Crystal record: TiWCo6 (Fm-3m)

This crystal was derived from TiNbCo6 (Fm-3m; itself made from TiCo3 by substitution) by replacing Nb by W.

Method
VASP relaxed the cell in r2SCAN, with PBE PAW potentials (Ti_sv, Co, W_sv), a 450 eV cutoff, Gaussian smearing of 0.1 eV. A copy was also relaxed with PBEsol (VASP), the machine-learned potential PET-OMat-S and TPSS (VASP).

Computing times, on virtual CPUs of a shared Intel Xeon server
Method | k-points | One run
r2SCAN (VASP) | 9×9×9 | not given
r2SCAN (GPAW) | 9×9×9 | 6 min on 8 CPUs
PBEsol (VASP) | 9×9×9 | not given
TPSS (VASP) | 9×9×9 | not given
PET-OMat-S | n/a | under 1 s on 1 CPU
One run is the wall time to compute the 8-atom cell from scratch, at fixed geometry with those k-points, plus any analysis of its bands, orbitals and charges, which differs between methods.

The properties listed below are for a state with no moment on Co. The density of states is a broadened average over interpolated bands, and can be 20% or more from the value at the Fermi level itself.

Properties
Property | r2SCAN | PBEsol | PET-OMat-S | TPSS
Formation energy (eV/atom) | −0.014 | −0.229 | −0.183 | −0.191
Volume per atom (Å³) | 11.17 | 11.03 | 11.48 | 11.16
Bulk modulus (GPa) | 273 | 277 | 212 | n/a
Density of states at E_F (states/eV per atom) | 0.72 | 0.99 | n/a | 0.82
Shear modulus (GPa) | 159 | 158 | 123 | n/a
Debye temperature from elasticity (K) | 566 | 563 | 500 | n/a

It has no band gap in r2SCAN, and the states at the Fermi level are mainly Co d. The hybrid HSE06 in the program VASP has no result, as it failed a test of convergence.

Stability
At 0 K, PET-OMat-S finds no imaginary vibration in a supercell of 64 atoms.

Structure
The crystal is cubic (Fm-3m). Its primitive cell in extended XYZ format, in Å:
8
Lattice="0 3.5488 3.5488 3.5488 0 3.5488 3.5488 3.5488 0" pbc="T T T"
Ti 3.549 3.549 3.549
Co 1.774 1.774 0
Co 1.774 0 1.774
Co 0 1.774 1.774
Co 1.774 1.774 3.549
Co 1.774 3.549 1.774
Co 3.549 1.774 1.774
W 0 0 0